Computed properties of AuIn2Sb2 (Aea2)

This crystal was built from AuSn2Sb2 (Pc; itself made from AuSn4 by substitution) by replacing Sn by In.

The geometry is from PBEsol (420 eV cutoff) under symmetry constraints. Values from the machine-learned potential MACE-MPA-0 and r2SCAN follow a separate relaxation.

Computing times, on virtual CPUs of a shared Intel Xeon (Granite Rapids) server
Method | k-points | One run
PBEsol | 6×5×6 | 3.5 min on 1 CPU
r2SCAN | 6×5×6 | 2.6 min on 1 CPU
MACE-MPA-0 | n/a | under 1 s on 1 CPU
One run is the wall time to compute the 10-atom cell from scratch, at fixed geometry with those k-points, plus any analysis of its bands, orbitals and charges, which differs between methods.

The density of states is a broadened average over interpolated bands, and can be 20% or more from the value at the Fermi level itself. In a related crystal, the density of states at E_F still moved on a denser k-mesh.

Property | Method and value
Formation energy (eV/atom) | PBEsol gives −0.052, MACE-MPA-0 gives −0.060, r2SCAN gives −0.033
Volume per atom (Å³) | PBEsol gives 24.72, MACE-MPA-0 gives 26.21, r2SCAN gives 25.45
Bulk modulus (GPa) | MACE-MPA-0 gives 47
Density of states at E_F (states/eV per atom) | PBEsol gives 0.45, r2SCAN gives 0.41

It has no band gap in PBEsol.

At 0 K, MACE-MPA-0 finds no imaginary vibration in a supercell of 80 atoms.

data_AuIn2Sb2
_symmetry_space_group_name_H-M 'Aea2'
_symmetry_Int_Tables_number 41
_cell_length_a 6.423
_cell_length_b 11.787
_cell_length_c 6.529
_cell_angle_alpha 90
_cell_angle_beta 90
_cell_angle_gamma 90
loop_
_atom_site_label
_atom_site_fract_x
_atom_site_fract_y
_atom_site_fract_z
In1 0.3329 0.3654 0.3462
Sb1 0.3329 0.13 0.1711
Au1 0 0 0.0057